Relaxed structures: Cd3Zn2S4Se

In Cd3Zn2S4Se, every Zn atom was replaced by Mg or Hg. Each began in the structure of Cd3Zn2S4Se, and the atoms and the lattice relaxed within its symmetry.

Cd3Zn2S4Se (Imm2), unstable to distortion according to a learned potential, relaxed in PBEsol (VASP):
{"group": "Imm2", "cell": {"a": 3.724, "b": 5.354, "c": 18.831}, "sites": [["Cd", "2a", 0, 0, 0.2025], ["Cd", "2a", 0, 0, 0.4016], ["Cd", "2a", 0, 0, 0.603], ["S", "2b", 0, 0.5, 0.0004], ["S", "2b", 0, 0.5, 0.2122], ["S", "2b", 0, 0.5, 0.3989], ["S", "2b", 0, 0.5, 0.8016], ["Se", "2b", 0, 0.5, 0.5902], ["Zn", "2a", 0, 0, 0.8004], ["Zn", "2a", 0, 0, 0.9892]]}

Cd3Mg2S4Se (Imm2), relaxed in r2SCAN (VASP):
{"group": "Imm2", "cell": {"a": 3.822, "b": 5.424, "c": 19.189}, "sites": [["Cd", "2a", 0, 0, 0.2033], ["Cd", "2a", 0, 0, 0.4014], ["Cd", "2a", 0, 0, 0.6023], ["Mg", "2a", 0, 0, 0.8007], ["Mg", "2a", 0, 0, 0.9917], ["S", "2b", 0, 0.5, 0.2073], ["S", "2b", 0, 0.5, 0.3981], ["S", "2b", 0, 0.5, 0.8015], ["S", "2b", 0, 0.5, 0.9993], ["Se", "2b", 0, 0.5, 0.5944]]}

Cd3Mg2S4Se (Imm2), relaxed in PBEsol (VASP):
{"group": "Imm2", "cell": {"a": 3.796, "b": 5.383, "c": 19.04}, "sites": [["Cd", "2a", 0, 0, 0.2036], ["Cd", "2a", 0, 0, 0.4017], ["Cd", "2a", 0, 0, 0.6024], ["Mg", "2a", 0, 0, 0.8005], ["Mg", "2a", 0, 0, 0.9915], ["S", "2b", 0, 0.5, 0.2063], ["S", "2b", 0, 0.5, 0.3977], ["S", "2b", 0, 0.5, 0.8017], ["S", "2b", 0, 0.5, 0.9995], ["Se", "2b", 0, 0.5, 0.5951]]}

Cd3Hg2S4Se (Imm2), unstable to distortion according to a learned potential, relaxed in PBEsol (VASP):
{"group": "Imm2", "cell": {"a": 3.86, "b": 5.489, "c": 19.411}, "sites": [["Cd", "2a", 0, 0, 0.206], ["Cd", "2a", 0, 0, 0.4015], ["Cd", "2a", 0, 0, 0.5998], ["Hg", "2a", 0, 0, 0.7985], ["Hg", "2a", 0, 0, 0.9952], ["S", "2b", 0, 0.5, 0.1982], ["S", "2b", 0, 0.5, 0.3976], ["S", "2b", 0, 0.5, 0.8026], ["S", "2b", 0, 0.5, 0.9984], ["Se", "2b", 0, 0.5, 0.6021]]}
